Relaxed structures: InSe

In InSe, one Se atom in 14 (site 2 of 2) was replaced by Si or Ni. All runs used one cell of 28 atoms, in which the atoms and the lattice relaxed.

InSe (R3m), relaxed in r2SCAN+rVV10 (VASP):
{"group": "R3m", "cell": {"a": 4.023, "c": 25.251}, "sites": [["In", "3a", 0, 0, 0.001], ["In", "3a", 0, 0, 0.8906], ["Se", "3a", 0, 0, 0.507], ["Se", "3a", 0, 0, 0.7179]]}

Si substituting for Se (site 2 of 2) in InSe (R3m), 1 in 14, relaxed in r2SCAN+rVV10 (VASP):
{"group": "R3", "cell": {"a": 10.753, "c": 24.726}, "sites": [["In", "3a", 0, 0, 0.1391], ["In", "3a", 0, 0, 0.2511], ["In", "9b", 0.0423, 0.2363, 0.9195], ["In", "9b", 0.0462, 0.2376, 0.807], ["In", "9b", 0.1376, 0.7162, 0.2578], ["In", "9b", 0.1395, 0.714, 0.1429], ["Se", "3a", 0, 0, 0.4277], ["Se", "9b", 0.0407, 0.2307, 0.3036], ["Se", "9b", 0.0487, 0.2399, 0.0903], ["Se", "9b", 0.1434, 0.7126, 0.4229], ["Se", "9b", 0.1436, 0.7072, 0.6372], ["Si", "3a", 0, 0, 0.6236]]}

Si substituting for Se (site 2 of 2) in InSe (R3m), 1 in 14, relaxed in rev-vdW-DF2 (VASP):
{"group": "R3", "cell": {"a": 10.848, "c": 24.524}, "sites": [["In", "3a", 0, 0, 0.2804], ["In", "3a", 0, 0, 0.394], ["In", "9b", 0.0427, 0.2365, 0.0628], ["In", "9b", 0.0464, 0.2377, 0.9488], ["In", "9b", 0.1399, 0.7133, 0.2853], ["In", "9b", 0.1403, 0.7153, 0.4022], ["Se", "3a", 0, 0, 0.5682], ["Se", "9b", 0.0407, 0.2305, 0.4478], ["Se", "9b", 0.0495, 0.2407, 0.2311], ["Se", "9b", 0.1438, 0.7127, 0.5635], ["Se", "9b", 0.144, 0.7077, 0.7817], ["Si", "3a", 0, 0, 0.7731]]}

Ni substituting for Se (site 2 of 2) in InSe (R3m), 1 in 14, relaxed in r2SCAN+rVV10 (VASP):
{"group": "R3", "cell": {"a": 10.576, "c": 24.361}, "sites": [["In", "3a", 0, 0, 0.6051], ["In", "3a", 0, 0, 0.718], ["In", "9b", 0.035, 0.8319, 0.266], ["In", "9b", 0.0393, 0.8101, 0.3826], ["In", "9b", 0.1434, 0.4275, 0.7175], ["In", "9b", 0.1468, 0.4264, 0.604], ["Ni", "3a", 0, 0, 0.1992], ["Se", "3a", 0, 0, 0.4399], ["Se", "9b", 0.0474, 0.8158, 0.1057], ["Se", "9b", 0.0541, 0.8125, 0.8857], ["Se", "9b", 0.144, 0.4226, 0.2216], ["Se", "9b", 0.1448, 0.4234, 0.4345]]}

Ni substituting for Se (site 2 of 2) in InSe (R3m), 1 in 14, relaxed in rev-vdW-DF2 (VASP):
{"group": "R3", "cell": {"a": 10.676, "c": 24.011}, "sites": [["In", "3a", 0, 0, 0.3197], ["In", "3a", 0, 0, 0.4346], ["In", "9b", 0.0331, 0.8337, 0.9769], ["In", "9b", 0.0364, 0.8082, 0.097], ["In", "9b", 0.143, 0.4273, 0.4336], ["In", "9b", 0.1471, 0.4261, 0.3179], ["Ni", "3a", 0, 0, 0.9054], ["Se", "3a", 0, 0, 0.1563], ["Se", "9b", 0.0461, 0.8194, 0.8244], ["Se", "9b", 0.0541, 0.8142, 0.5977], ["Se", "9b", 0.1444, 0.4234, 0.9343], ["Se", "9b", 0.1454, 0.4215, 0.1512]]}
